Relaxed structures: Fe4Co3

Hydrostatic pressure was applied to Fe4Co3. The atoms and the lattice relaxed at each pressure.

Fe4Co3 (I4/mmm), spin-polarized, relaxed in PBEsol (VASP):
{"group": "I4/mmm", "cell": {"a": 2.798, "c": 19.642}, "sites": [["Co", "2a", 0, 0, 0], ["Co", "4e", 0, 0, 0.1424], ["Fe", "4e", 0, 0, 0.2863], ["Fe", "4e", 0, 0, 0.4287]]}

Fe4Co3 (I4/mmm), at 4 GPa, spin-polarized, relaxed in PBEsol (VASP):
{"group": "I4/mmm", "cell": {"a": 2.781, "c": 19.523}, "sites": [["Co", "2a", 0, 0, 0], ["Co", "4e", 0, 0, 0.1424], ["Fe", "4e", 0, 0, 0.2862], ["Fe", "4e", 0, 0, 0.4287]]}

Fe4Co3 (I4/mmm), at 8 GPa, spin-polarized, relaxed in PBEsol (VASP):
{"group": "I4/mmm", "cell": {"a": 2.766, "c": 19.42}, "sites": [["Co", "2a", 0, 0, 0], ["Co", "4e", 0, 0, 0.1424], ["Fe", "4e", 0, 0, 0.2861], ["Fe", "4e", 0, 0, 0.4287]]}

Fe4Co3 (I4/mmm), at 12 GPa, spin-polarized, relaxed in PBEsol (VASP):
{"group": "I4/mmm", "cell": {"a": 2.751, "c": 19.323}, "sites": [["Co", "2a", 0, 0, 0], ["Co", "4e", 0, 0, 0.1424], ["Fe", "4e", 0, 0, 0.286], ["Fe", "4e", 0, 0, 0.4287]]}

Fe4Co3 (I4/mmm), at 16 GPa, spin-polarized, relaxed in PBEsol (VASP):
{"group": "I4/mmm", "cell": {"a": 2.738, "c": 19.235}, "sites": [["Co", "2a", 0, 0, 0], ["Co", "4e", 0, 0, 0.1424], ["Fe", "4e", 0, 0, 0.2859], ["Fe", "4e", 0, 0, 0.4287]]}
